Relaxed structures: Mg3As2

One point defect at a time was put into Mg3As2: As vacancy (site 1 of 3); As vacancy (site 2 of 3); Mg vacancy (site 3 of 3). The perfect cell has 40 atoms. Its lattice was held, and the atoms relaxed.

Mg3As2 (P42/nmc), relaxed in PBEsol (VASP):
{"group": "P4_2/nmc", "origin": 2, "cell": {"a": 8.729, "c": 12.434}, "sites": [["As", "4c", 0.25, 0.75, 0.0015], ["As", "4d", 0.25, 0.25, 0.0192], ["As", "8f", 0.0065, 0.5065, 0.25], ["Mg", "8g", 0.007, 0.75, 0.3811], ["Mg", "8g", 0.0236, 0.75, 0.8593], ["Mg", "8g", 0.0276, 0.25, 0.878]]}

A neutral As vacancy (site 1 of 3) in Mg3As2 (P42/nmc), 40-atom cell, spin-polarized, relaxed in PBEsol (VASP):
{"group": "C2", "cell": {"a": 12.344, "b": 12.344, "c": 12.434, "beta": 90.0}, "sites": [["As", "2a", 0, 0.7439, 0], ["As", "2b", 0, 0.241, 0.5], ["As", "2b", 0, 0.7551, 0.5], ["As", "4c", 0.0009, 0.9987, 0.7481], ["As", "4c", 0.0043, 0.5006, 0.7532], ["As", "4c", 0.2405, 0.2534, 0.2248], ["As", "4c", 0.2439, 0.9988, 0.4982], ["As", "4c", 0.2442, 0.502, 0.9996], ["As", "4c", 0.2489, 0.2472, 0.7316], ["Mg", "4c", 0.0961, 0.1148, 0.0969], ["Mg", "4c", 0.1119, 0.6096, 0.392], ["Mg", "4c", 0.1122, 0.3847, 0.6083], ["Mg", "4c", 0.113, 0.8892, 0.8927], ["Mg", "4c", 0.1131, 0.381, 0.1209], ["Mg", "4c", 0.1213, 0.8764, 0.3681], ["Mg", "4c", 0.1218, 0.119, 0.629], ["Mg", "4c", 0.1267, 0.6251, 0.8686], ["Mg", "4c", 0.1361, 0.6386, 0.1282], ["Mg", "4c", 0.1376, 0.1368, 0.3679], ["Mg", "4c", 0.142, 0.8599, 0.63], ["Mg", "4c", 0.1425, 0.3658, 0.8692]]}

A neutral As vacancy (site 2 of 3) in Mg3As2 (P42/nmc), 40-atom cell, spin-polarized, relaxed in PBEsol (VASP):
{"group": "Pmm2", "cell": {"a": 8.729, "b": 8.729, "c": 12.434}, "sites": [["As", "1a", 0, 0, 0.2529], ["As", "1a", 0, 0, 0.747], ["As", "1b", 0, 0.5, 0.7698], ["As", "1c", 0.5, 0, 0.2327], ["As", "1c", 0.5, 0, 0.7294], ["As", "1d", 0.5, 0.5, 0.2456], ["As", "1d", 0.5, 0.5, 0.7534], ["As", "4i", 0.239, 0.2445, 0.4962], ["As", "4i", 0.2531, 0.2603, 0.0047], ["Mg", "2e", 0.2247, 0, 0.1083], ["Mg", "2e", 0.2422, 0, 0.629], ["Mg", "2e", 0.2702, 0, 0.3697], ["Mg", "2f", 0.2146, 0.5, 0.1425], ["Mg", "2f", 0.2559, 0.5, 0.8722], ["Mg", "2f", 0.2978, 0.5, 0.3972], ["Mg", "2g", 0, 0.2252, 0.8909], ["Mg", "2g", 0, 0.2769, 0.351], ["Mg", "2g", 0, 0.2801, 0.626], ["Mg", "2h", 0.5, 0.2238, 0.8736], ["Mg", "2h", 0.5, 0.2554, 0.1314], ["Mg", "2h", 0.5, 0.277, 0.6064]]}

A neutral Mg vacancy (site 3 of 3) in Mg3As2 (P42/nmc), 40-atom cell, relaxed in PBEsol (VASP):
39
Lattice="8.7289 0 0 0 8.7289 0 0 0 12.4338" pbc="T T T"
As 2.217 2.251 0.051
As 2.217 6.477 0.051
Mg 1.988 0 1.378
Mg 6.777 0 1.367
Mg 6.621 4.364 1.543
Mg 4.358 2.248 1.648
Mg 4.358 6.481 1.648
Mg 1.955 4.364 1.775
As 4.409 0 2.895
As 4.304 4.364 3.107
As 0.03 0 3.159
As 8.538 4.364 3.211
Mg 2.449 0 4.644
Mg 6.387 0 4.641
Mg 0.104 2.227 4.567
Mg 0.104 6.502 4.567
Mg 6.3 4.364 4.796
As 6.648 2.139 6.22
As 2.157 2.155 6.191
As 2.157 6.573 6.191
As 6.648 6.59 6.22
Mg 4.376 2.41 7.535
Mg 4.376 6.319 7.535
Mg 2.122 0 7.812
Mg 6.63 0 7.845
Mg 0.052 2.424 7.799
Mg 0.052 6.304 7.799
As 4.367 0 9.068
As 0.015 0 9.335
As 4.319 4.364 9.348
As 0.014 4.364 9.576
Mg 4.311 1.92 10.836
Mg 6.467 4.364 10.777
Mg 4.311 6.809 10.836
Mg 2.234 4.364 10.884
Mg 0.001 1.978 11.094
Mg 0.001 6.751 11.094
As 6.45 2.211 12.386
As 6.45 6.517 12.386
